Relaxed structures: Ca3Ag3AsP2

In Ca3Ag3AsP2, every As atom was replaced by Sb or Bi. Each began in the structure of Ca3Ag3AsP2, and the atoms and the lattice relaxed within its symmetry.

Ca3Ag3AsP2 (P-6), relaxed in MS2 (VASP):
{"group": "P-6", "cell": {"a": 7.064, "c": 4.223}, "sites": [["Ag", "3j", 0.0026, 0.2472, 0], ["As", "1e", "2/3", "1/3", 0], ["Ca", "3k", 0.005, 0.5921, 0.5], ["P", "1b", 0, 0, 0.5], ["P", "1c", "1/3", "2/3", 0]]}

Ca3Ag3SbP2 (P-6), relaxed in r2SCAN (VASP):
{"group": "P-6", "cell": {"a": 7.224, "c": 4.308}, "sites": [["Ag", "3j", 0.0109, 0.2493, 0], ["Ca", "3k", 0.0154, 0.6044, 0.5], ["P", "1b", 0, 0, 0.5], ["P", "1c", "1/3", "2/3", 0], ["Sb", "1e", "2/3", "1/3", 0]]}

Ca3Ag3SbP2 (P-6), relaxed in PBEsol (VASP):
{"group": "P-6", "cell": {"a": 7.111, "c": 4.261}, "sites": [["Ag", "3j", 0.0125, 0.2495, 0], ["Ca", "3k", 0.0153, 0.6027, 0.5], ["P", "1b", 0, 0, 0.5], ["P", "1c", "1/3", "2/3", 0], ["Sb", "1e", "2/3", "1/3", 0]]}

Ca3Ag3SbP2 (P-6), relaxed in MS2 (VASP):
{"group": "P-6", "cell": {"a": 7.185, "c": 4.309}, "sites": [["Ag", "3j", 0.0054, 0.2448, 0], ["Ca", "3k", 0.0162, 0.6048, 0.5], ["P", "1b", 0, 0, 0.5], ["P", "1c", "1/3", "2/3", 0], ["Sb", "1e", "2/3", "1/3", 0]]}

Ca3Ag3BiP2 (P-6), relaxed in r2SCAN (VASP):
{"group": "P-6", "cell": {"a": 7.278, "c": 4.334}, "sites": [["Ag", "3j", 0.0188, 0.2494, 0], ["Bi", "1e", "2/3", "1/3", 0], ["Ca", "3k", 0.0176, 0.6069, 0.5], ["P", "1b", 0, 0, 0.5], ["P", "1c", "1/3", "2/3", 0]]}

Ca3Ag3BiP2 (P-6), relaxed in PBEsol (VASP):
{"group": "P-6", "cell": {"a": 7.166, "c": 4.289}, "sites": [["Ag", "3j", 0.0205, 0.2497, 0], ["Bi", "1e", "2/3", "1/3", 0], ["Ca", "3k", 0.0178, 0.6054, 0.5], ["P", "1b", 0, 0, 0.5], ["P", "1c", "1/3", "2/3", 0]]}

Ca3Ag3BiP2 (P-6), relaxed in MS2 (VASP):
{"group": "P-6", "cell": {"a": 7.241, "c": 4.332}, "sites": [["Ag", "3j", 0.0132, 0.2449, 0], ["Bi", "1e", "2/3", "1/3", 0], ["Ca", "3k", 0.0187, 0.6078, 0.5], ["P", "1b", 0, 0, 0.5], ["P", "1c", "1/3", "2/3", 0]]}

Ca3Ag3BiP2 (P-6), relaxed in LDA (CP2K):
{"group": "P-6", "cell": {"a": 7.096, "c": 4.242}, "sites": [["Ag", "3j", 0.0215, 0.2511, 0], ["Bi", "1e", "2/3", "1/3", 0], ["Ca", "3k", 0.0171, 0.6047, 0.5], ["P", "1b", 0, 0, 0.5], ["P", "1c", "1/3", "2/3", 0]]}

Ca3Ag3SbP2 (P-6), held on the lattice of Ca3Ag3AsP2, relaxed in r2SCAN (VASP):
{"group": "P-6", "cell": {"a": 7.095, "c": 4.219}, "sites": [["Ag", "3j", 0.0118, 0.2501, 0], ["Ca", "3k", 0.0156, 0.6025, 0.5], ["P", "1b", 0, 0, 0.5], ["P", "1c", "1/3", "2/3", 0], ["Sb", "1e", "2/3", "1/3", 0]]}

Ca3Ag3SbP2 (P-6), held on the lattice of Ca3Ag3AsP2, relaxed in PBEsol (VASP):
{"group": "P-6", "cell": {"a": 6.989, "c": 4.178}, "sites": [["Ag", "3j", 0.0134, 0.2503, 0], ["Ca", "3k", 0.0154, 0.601, 0.5], ["P", "1b", 0, 0, 0.5], ["P", "1c", "1/3", "2/3", 0], ["Sb", "1e", "2/3", "1/3", 0]]}

Ca3Ag3SbP2 (P-6), held on the lattice of Ca3Ag3AsP2, relaxed in MS2 (VASP):
{"group": "P-6", "cell": {"a": 7.064, "c": 4.223}, "sites": [["Ag", "3j", 0.0071, 0.2462, 0], ["Ca", "3k", 0.0169, 0.6029, 0.5], ["P", "1b", 0, 0, 0.5], ["P", "1c", "1/3", "2/3", 0], ["Sb", "1e", "2/3", "1/3", 0]]}
